Crystal record: SrTiP2O8 (P-3m1)

SrTiP2O8 was built from SrHfV2O8 (P-3m1) by replacing V by P, then replacing Hf by Ti.

Method
The geometry is from HSE06 (VASP, 520 eV cutoff) under symmetry constraints. Values from r2SCAN (VASP) follow a separate relaxation.

Computing times, on virtual CPUs of a shared Intel Xeon server
Method | k-points | One run
HSE06 (VASP) | 4×4×3 | 18 min on 16 CPUs
r2SCAN (VASP) | 6×6×4 | 3.4 min on 1 CPU
LAK (VASP) | 6×6×4 | 3.2 min on 2 CPUs
DD-RSH-CAM (VASP) | 3×3×2 | 3.8 min on 8 CPUs
One run is the wall time to compute the 12-atom cell from scratch, at fixed geometry with those k-points, plus any analysis of its bands, orbitals and charges, which differs between methods. One run of DD-RSH-CAM (VASP) leaves out the run for its permittivity. Semilocal runs correct the energies, forces and stresses of HSE06 (VASP) for a coarse k-mesh, and a single run's time leaves them out.

A machine-learned potential finds that this structure, once disturbed, distorts and gains at least 13 meV per atom. The formation energy's elemental references include orthorhombic P. The HSE06 k-mesh is coarse, which can put its gap about 0.05 eV off.

Structure
data_SrTiP2O8
_symmetry_space_group_name_H-M 'P-3m1'
_symmetry_Int_Tables_number 164
_cell_length_a 5.113
_cell_length_b 5.113
_cell_length_c 6.969
_cell_angle_alpha 90
_cell_angle_beta 90
_cell_angle_gamma 120
loop_
_atom_site_label
_atom_site_fract_x
_atom_site_fract_y
_atom_site_fract_z
O1 0.3333 0.6667 0.0388
O2 0.1709 0.3417 0.3303
P1 0.3333 0.6667 0.2534
Sr1 0 0 0
Ti1 0 0 0.5

Properties
Band gap (eV): HSE06 gives 3.97, r2SCAN gives 2.66
Formation energy (eV/atom): HSE06 gives −2.888, r2SCAN gives −2.976
Volume per atom (Å³): HSE06 gives 13.15, r2SCAN gives 13.05
Harmonic-mean electron mass (m_e): HSE06 gives 1.143, r2SCAN gives 1.196

In HSE06 the gap is indirect; the conduction edge is mainly Ti d. The hybrid DD-RSH-CAM in the program VASP disagrees on the band gap, giving 5.89 eV. The Bethe-Salpeter method HSE06+BSE in the program VASP has no result, as it failed a test of convergence.

Experiment
A sample of this composition has been made, with a cell that fits C2/c (Zhao et al., 2009).

Stability
At 0 K, the machine-learned potential MACE-MPA-0+D3(BJ) finds it unstable, with imaginary vibration at the zone centre (down to 86i cm⁻¹).